Relaxed structures: La3Sc

A uniaxial stress strained La3Sc along [010]. Positive strain is tensile. Indices refer to the conventional cell of the ordered crystal (Imm2). On the hexagonal axes of the simpler crystal in which Sc and La aren't told apart, [010] is of the type <0001>. The atoms and the rest of the lattice relaxed, so that the only stress is the imposed one.

La3Sc (Imm2), relaxed in BLYP (SIESTA):
{"group": "Imm2", "cell": {"a": 3.788, "b": 12.016, "c": 6.344}, "sites": [["La", "2b", 0, 0.5, 0.3167], ["La", "4d", 0, 0.2631, 0.6808], ["Sc", "2a", 0, 0, 0.3216]]}

La3Sc (Imm2), -2.4% uniaxial strain along [010], relaxed in r2SCAN (our DFT code):
{"group": "Imm2", "cell": {"a": 3.74, "b": 11.478, "c": 6.343}, "sites": [["La", "2b", 0, 0.5, 0.3214], ["La", "4d", 0, 0.2634, 0.6734], ["Sc", "2a", 0, 0, 0.3318]]}

La3Sc (Imm2), -2.4% uniaxial strain along [010], relaxed in PBEsol (our DFT code):
{"group": "Imm2", "cell": {"a": 3.616, "b": 11.276, "c": 6.151}, "sites": [["La", "2b", 0, 0.5, 0.3221], ["La", "4d", 0, 0.2572, 0.675], ["Sc", "2a", 0, 0, 0.328]]}

La3Sc (Imm2), -2.4% uniaxial strain along [010], relaxed in BLYP (SIESTA):
{"group": "Imm2", "cell": {"a": 3.815, "b": 11.725, "c": 6.395}, "sites": [["La", "2b", 0, 0.5, 0.3161], ["La", "4d", 0, 0.262, 0.6794], ["Sc", "2a", 0, 0, 0.3251]]}

La3Sc (Imm2), -1.2% uniaxial strain along [010], relaxed in r2SCAN (our DFT code):
{"group": "Imm2", "cell": {"a": 3.733, "b": 11.619, "c": 6.308}, "sites": [["La", "2b", 0, 0.5, 0.6793], ["La", "4d", 0, 0.2642, 0.3251], ["Sc", "2a", 0, 0, 0.6706]]}

La3Sc (Imm2), -1.2% uniaxial strain along [010], relaxed in PBEsol (our DFT code):
{"group": "Imm2", "cell": {"a": 3.603, "b": 11.414, "c": 6.126}, "sites": [["La", "2b", 0, 0.5, 0.6774], ["La", "4d", 0, 0.2575, 0.3249], ["Sc", "2a", 0, 0, 0.6727]]}

La3Sc (Imm2), -1.2% uniaxial strain along [010], relaxed in BLYP (SIESTA):
{"group": "Imm2", "cell": {"a": 3.801, "b": 11.869, "c": 6.367}, "sites": [["La", "2b", 0, 0.5, 0.3166], ["La", "4d", 0, 0.2629, 0.6798], ["Sc", "2a", 0, 0, 0.3238]]}

La3Sc (Imm2), +1.2% uniaxial strain along [010], relaxed in r2SCAN (our DFT code):
{"group": "Imm2", "cell": {"a": 3.716, "b": 11.901, "c": 6.251}, "sites": [["La", "2b", 0, 0.5, 0.6796], ["La", "4d", 0, 0.2661, 0.3237], ["Sc", "2a", 0, 0, 0.673]]}

La3Sc (Imm2), +1.2% uniaxial strain along [010], relaxed in PBEsol (our DFT code):
{"group": "Imm2", "cell": {"a": 3.571, "b": 11.691, "c": 6.089}, "sites": [["La", "2b", 0, 0.5, 0.3252], ["La", "4d", 0, 0.2587, 0.6732], ["Sc", "2a", 0, 0, 0.3284]]}

La3Sc (Imm2), +1.2% uniaxial strain along [010], relaxed in BLYP (SIESTA):
{"group": "Imm2", "cell": {"a": 3.779, "b": 12.158, "c": 6.325}, "sites": [["La", "2b", 0, 0.5, 0.3168], ["La", "4d", 0, 0.2638, 0.6812], ["Sc", "2a", 0, 0, 0.3208]]}

La3Sc (Imm2), +2.4% uniaxial strain along [010], relaxed in r2SCAN (our DFT code):
{"group": "Imm2", "cell": {"a": 3.707, "b": 12.042, "c": 6.226}, "sites": [["La", "2b", 0, 0.5, 0.3204], ["La", "4d", 0, 0.2671, 0.6766], ["Sc", "2a", 0, 0, 0.3264]]}

La3Sc (Imm2), +2.4% uniaxial strain along [010], relaxed in PBEsol (our DFT code):
{"group": "Imm2", "cell": {"a": 3.554, "b": 11.83, "c": 6.074}, "sites": [["La", "2b", 0, 0.5, 0.3268], ["La", "4d", 0, 0.2596, 0.6717], ["Sc", "2a", 0, 0, 0.3297]]}

La3Sc (Imm2), +2.4% uniaxial strain along [010], relaxed in BLYP (SIESTA):
{"group": "Imm2", "cell": {"a": 3.77, "b": 12.302, "c": 6.299}, "sites": [["La", "2b", 0, 0.5, 0.3163], ["La", "4d", 0, 0.2644, 0.6822], ["Sc", "2a", 0, 0, 0.3193]]}

La3Sc (Imm2), +2.4% uniaxial strain along [010], other dimensions held, relaxed in r2SCAN (our DFT code):
{"group": "Imm2", "cell": {"a": 3.725, "b": 12.042, "c": 6.278}, "sites": [["La", "2b", 0, 0.5, 0.321], ["La", "4d", 0, 0.267, 0.676], ["Sc", "2a", 0, 0, 0.327]]}

La3Sc (Imm2), +2.4% uniaxial strain along [010], other dimensions held, relaxed in PBEsol (our DFT code):
{"group": "Imm2", "cell": {"a": 3.588, "b": 11.83, "c": 6.106}, "sites": [["La", "2b", 0, 0.5, 0.6743], ["La", "4d", 0, 0.2595, 0.3271], ["Sc", "2a", 0, 0, 0.6716]]}

La3Sc (Imm2), +2.4% uniaxial strain along [010], other dimensions held, relaxed in BLYP (SIESTA):
{"group": "Imm2", "cell": {"a": 3.787, "b": 12.302, "c": 6.347}, "sites": [["La", "2b", 0, 0.5, 0.3173], ["La", "4d", 0, 0.2641, 0.6814], ["Sc", "2a", 0, 0, 0.3199]]}
